Computed properties of Hf2PtNi3Al2 (P3m1)

This crystal was modelled from Hf2PdNi3Al2 (P3m1) by replacing Pd by Pt.

Method
VASP relaxed the cell in r2SCAN, with PBE PAW potentials (Al, Ni, Hf_pv, Pt), a 520 eV cutoff, Gaussian smearing of 0.1 eV. That geometry also served for the hybrid HSE06 (VASP). A copy was also relaxed with the machine-learned potential MACE-MPA-0.

Computing times, on virtual CPUs of a shared Intel Xeon server
Method | k-points | One run
r2SCAN (VASP) | 11×11×5 | not given
r2SCAN (GPAW) | 11×11×5 | 4.2 min on 8 CPUs
LAK (VASP) | 11×11×5 | not given
HSE06 (VASP) | 10×10×4 | not given
MACE-MPA-0 | n/a | under 1 s on 1 CPU
One run is the wall time to compute the 8-atom cell from scratch, at fixed geometry with those k-points, plus any analysis of its bands, orbitals and charges, which differs between methods. HSE06 (VASP) takes its exact exchange from every second k-point along each axis.

The properties listed below are for a state with no moment on Ni. HSE06 tends to make a metal's bands too wide and its moments too large, so a GGA is often nearer to measurement. The density of states is a broadened average over interpolated bands, and can be 20% or more from the value at the Fermi level itself.

Structure
data_Hf2PtNi3Al2
_symmetry_space_group_name_H-M 'P3m1'
_symmetry_Int_Tables_number 156
_cell_length_a 4.105
_cell_length_b 4.105
_cell_length_c 8.162
_cell_angle_alpha 90
_cell_angle_beta 90
_cell_angle_gamma 120
loop_
_atom_site_label
_atom_site_fract_x
_atom_site_fract_y
_atom_site_fract_z
Al1 0.6667 0.3333 0.2452
Al2 0.6667 0.3333 0.7251
Ni1 0 0 0.3229
Ni2 0 0 0.6461
Ni3 0.3333 0.6667 0.1624
Pt1 0.3333 0.6667 0.8292
Hf1 0 0 0.9978
Hf2 0.3333 0.6667 0.4825

Stability
At 0 K, MACE-MPA-0 finds no imaginary vibration in a supercell of 32 atoms.

Properties
Method | Formation energy (eV/atom) | Volume per atom (Å³) | Bulk modulus (GPa) | Density of states at E_F (states/eV per atom)
r2SCAN | −0.817 | 14.89 | n/a | 0.55
HSE06 | n/a | n/a | n/a | 0.43
MACE-MPA-0 | −0.792 | 15.18 | 172 | n/a

It has no band gap in r2SCAN. It has none in HSE06 either.